Relaxed structures: Fe3Sn2

A uniaxial stress strained Fe3Sn2 along [0001]. Positive strain is tensile. The atoms and the rest of the lattice relaxed, so that the only stress is the imposed one.

Fe3Sn2 (R-3m), +1% uniaxial strain along [0001], spin-polarized, relaxed in PBEsol (VASP):
{"group": "R-3m", "cell": {"a": 5.239, "c": 19.632}, "sites": [["Fe", "18h", 0.0143, 0.5071, 0.1136], ["Sn", "6c", 0, 0, 0.1063], ["Sn", "6c", 0, 0, 0.3307]]}

Fe3Sn2 (R-3m), +2% uniaxial strain along [0001], spin-polarized, relaxed in PBEsol (VASP):
{"group": "R-3m", "cell": {"a": 5.231, "c": 19.826}, "sites": [["Fe", "18h", 0.0146, 0.5073, 0.1135], ["Sn", "6c", 0, 0, 0.1074], ["Sn", "6c", 0, 0, 0.3306]]}

Fe3Sn2 (R-3m), +3% uniaxial strain along [0001], spin-polarized, relaxed in PBEsol (VASP):
{"group": "R-3m", "cell": {"a": 5.223, "c": 20.02}, "sites": [["Fe", "18h", 0.0147, 0.5074, 0.1134], ["Sn", "6c", 0, 0, 0.1083], ["Sn", "6c", 0, 0, 0.3306]]}

Fe3Sn2 (R-3m), +3% uniaxial strain along [0001], other dimensions held, spin-polarized, relaxed in PBEsol (VASP):
{"group": "R-3m", "cell": {"a": 5.248, "c": 20.02}, "sites": [["Fe", "18h", 0.0158, 0.5079, 0.1134], ["Sn", "6c", 0, 0, 0.1088], ["Sn", "6c", 0, 0, 0.3304]]}
